Computed properties of GaIn2B3N6 (P3m1)

This crystal was derived from GaAl2B3N6 (P3m1; itself made from BN by substitution) by replacing Al by In.

The geometry is from PBE+D3(BJ) (VASP, 520 eV cutoff) under symmetry constraints.

Computing times, on virtual CPUs of a shared server
Method | k-points | One run
PBE+D3(BJ) (VASP) | 13×13×2 | 5.5 min on 1 CPU
r2SCAN+rVV10 (VASP) | 13×13×2 | 47 min on 2 CPUs
One run is the wall time to compute the 12-atom cell from scratch, at fixed geometry with those k-points, plus any analysis of its bands, orbitals and charges, which differs between methods.

An atom moved by 0.8 Å as the cell relaxed, so its bonds may not be those that it was built with. The cell's proportions changed by 23% as it relaxed. A machine-learned potential finds that this structure, once disturbed, distorts and gains at least 860 meV per atom. The density of states is a broadened average over interpolated bands, and can be 20% or more from the value at the Fermi level itself.

The crystal is trigonal (P3m1). Its primitive cell in fractional coordinates:
a, b, c = 2.711, 2.711, 22.335 Å; α, β, γ = 90°, 90°, 120°
B 0 0 0.5694
B 0 0 0.4209
B 0 0 0.9356
N 0.6667 0.3333 0.0631
N 0.3333 0.6667 0.2085
N 0.6667 0.3333 0.4205
N 0.3333 0.6667 0.5686
N 0.6667 0.3333 0.707
N 0.3333 0.6667 0.9339
In 0 0 0.1306
In 0 0 0.778
Ga 0 0 0.2638

In PBE+D3(BJ) it is unstable against its elements.

Property | PBE+D3(BJ)
Formation energy (eV/atom) | 0.467
Volume per atom (Å³) | 11.85
Density of states within 0.4 eV of E_F (states/eV per atom) | 0.40

It has no band gap in PBE+D3(BJ), and the states at the Fermi level are mainly N p. Local-orbital LDA in the program CP2K disagrees on the formation energy, giving 0.240 eV/atom.